Relaxed structures: AgAlTe2

In AgAlTe2, one Al atom in 8 was replaced by Rh or Ta. All runs used one cell of 32 atoms, in which the atoms and the lattice relaxed.

AgAlTe2 (I-42d), relaxed in r2SCAN+D3(BJ)-ATM:
{"group": "I-42d", "cell": {"a": 6.348, "c": 12.028}, "sites": [["Ag", "4a", 0, 0, 0], ["Al", "4b", 0, 0, 0.5], ["Te", "8d", 0.2285, 0.75, 0.625]]}

Rh substituting for Al in AgAlTe2 (I-42d), 1 in 8, spin-polarized, relaxed in r2SCAN:
{"group": "I-4", "cell": {"a": 8.966, "c": 24.297}, "sites": [["Ag", "4e", 0, 0, 0.2539], ["Ag", "4f", 0, 0.5, 0.5011], ["Ag", "8g", 0.2481, 0.7497, 0.375], ["Al", "2a", 0, 0, 0], ["Al", "2b", 0, 0, 0.5], ["Al", "2c", 0, 0.5, 0.25], ["Al", "8g", 0.2473, 0.7502, 0.6258], ["Rh", "2d", 0, 0.5, 0.75], ["Te", "8g", 0.0077, 0.7352, 0.688], ["Te", "8g", 0.0105, 0.2388, 0.9371], ["Te", "8g", 0.0108, 0.2403, 0.4377], ["Te", "8g", 0.0116, 0.7413, 0.1882]]}

Rh substituting for Al in AgAlTe2 (I-42d), 1 in 8, spin-polarized, relaxed in r2SCAN+D3(BJ)-ATM:
{"group": "I-4", "cell": {"a": 8.924, "c": 24.179}, "sites": [["Ag", "4e", 0, 0, 0.254], ["Ag", "4f", 0, 0.5, 0.5012], ["Ag", "8g", 0.2478, 0.7492, 0.375], ["Al", "2a", 0, 0, 0], ["Al", "2b", 0, 0, 0.5], ["Al", "2c", 0, 0.5, 0.25], ["Al", "8g", 0.2472, 0.7502, 0.6258], ["Rh", "2d", 0, 0.5, 0.75], ["Te", "8g", 0.0071, 0.7354, 0.6879], ["Te", "8g", 0.0102, 0.239, 0.937], ["Te", "8g", 0.0108, 0.2406, 0.4378], ["Te", "8g", 0.0115, 0.7417, 0.1883]]}

Ta substituting for Al in AgAlTe2 (I-42d), 1 in 8, spin-polarized, relaxed in r2SCAN:
{"group": "I-4", "cell": {"a": 9.019, "c": 24.37}, "sites": [["Ag", "4e", 0, 0, 0.2496], ["Ag", "4f", 0, 0.5, 0.503], ["Ag", "8g", 0.2493, 0.7494, 0.3751], ["Al", "2a", 0, 0, 0], ["Al", "2b", 0, 0, 0.5], ["Al", "2c", 0, 0.5, 0.25], ["Al", "8g", 0.2453, 0.2526, 0.3766], ["Ta", "2d", 0, 0.5, 0.75], ["Te", "8g", 0.0077, 0.2418, 0.4392], ["Te", "8g", 0.0112, 0.7386, 0.1875], ["Te", "8g", 0.0118, 0.237, 0.9368], ["Te", "8g", 0.0133, 0.7449, 0.6855]]}

Ta substituting for Al in AgAlTe2 (I-42d), 1 in 8, spin-polarized, relaxed in PBEsol:
{"group": "I-4", "cell": {"a": 8.888, "c": 24.348}, "sites": [["Ag", "4e", 0, 0, 0.2501], ["Ag", "4f", 0, 0.5, 0.5027], ["Ag", "8g", 0.2489, 0.2509, 0.1251], ["Al", "2a", 0, 0, 0], ["Al", "2b", 0, 0, 0.5], ["Al", "2c", 0, 0.5, 0.25], ["Al", "8g", 0.2457, 0.2522, 0.3765], ["Ta", "2d", 0, 0.5, 0.75], ["Te", "8g", 0.0045, 0.2447, 0.439], ["Te", "8g", 0.0083, 0.2402, 0.9367], ["Te", "8g", 0.0085, 0.7421, 0.1877], ["Te", "8g", 0.0096, 0.7455, 0.6862]]}

Ta substituting for Al in AgAlTe2 (I-42d), 1 in 8, spin-polarized, relaxed in r2SCAN+D3(BJ)-ATM:
{"group": "I-4", "cell": {"a": 8.977, "c": 24.25}, "sites": [["Ag", "4e", 0, 0, 0.2496], ["Ag", "4f", 0, 0.5, 0.5032], ["Ag", "8g", 0.2494, 0.7496, 0.375], ["Al", "2a", 0, 0, 0], ["Al", "2b", 0, 0, 0.5], ["Al", "2c", 0, 0.5, 0.25], ["Al", "8g", 0.2451, 0.2529, 0.3767], ["Ta", "2d", 0, 0.5, 0.75], ["Te", "8g", 0.0072, 0.2422, 0.4393], ["Te", "8g", 0.0109, 0.7388, 0.1875], ["Te", "8g", 0.0116, 0.2371, 0.9367], ["Te", "8g", 0.0132, 0.7454, 0.6855]]}

Ta substituting for Al in AgAlTe2 (I-42d), 1 in 8, spin-polarized, relaxed in r2SCANh:
{"group": "I-4", "cell": {"a": 9.014, "c": 24.326}, "sites": [["Ag", "4e", 0, 0, 0.2495], ["Ag", "4f", 0, 0.5, 0.5031], ["Ag", "8g", 0.2493, 0.7493, 0.3752], ["Al", "2a", 0, 0, 0], ["Al", "2b", 0, 0, 0.5], ["Al", "2c", 0, 0.5, 0.25], ["Al", "8g", 0.2453, 0.2528, 0.3766], ["Ta", "2d", 0, 0.5, 0.75], ["Te", "8g", 0.0084, 0.2413, 0.4393], ["Te", "8g", 0.0117, 0.738, 0.1875], ["Te", "8g", 0.0124, 0.2364, 0.9368], ["Te", "8g", 0.014, 0.745, 0.6853]]}

Ta substituting for Al in AgAlTe2 (I-42d), 1 in 8, spin-polarized, relaxed in HSE06:
{"group": "I-4", "cell": {"a": 9.033, "c": 24.388}, "sites": [["Ag", "4e", 0, 0, 0.2495], ["Ag", "4f", 0, 0.5, 0.5029], ["Ag", "8g", 0.2491, 0.2506, 0.1248], ["Al", "2a", 0, 0, 0], ["Al", "2b", 0, 0, 0.5], ["Al", "2c", 0, 0.5, 0.25], ["Al", "8g", 0.2454, 0.2527, 0.3766], ["Ta", "2d", 0, 0.5, 0.75], ["Te", "8g", 0.0088, 0.2408, 0.4392], ["Te", "8g", 0.0121, 0.7376, 0.1875], ["Te", "8g", 0.0128, 0.2361, 0.9369], ["Te", "8g", 0.0143, 0.7445, 0.6853]]}
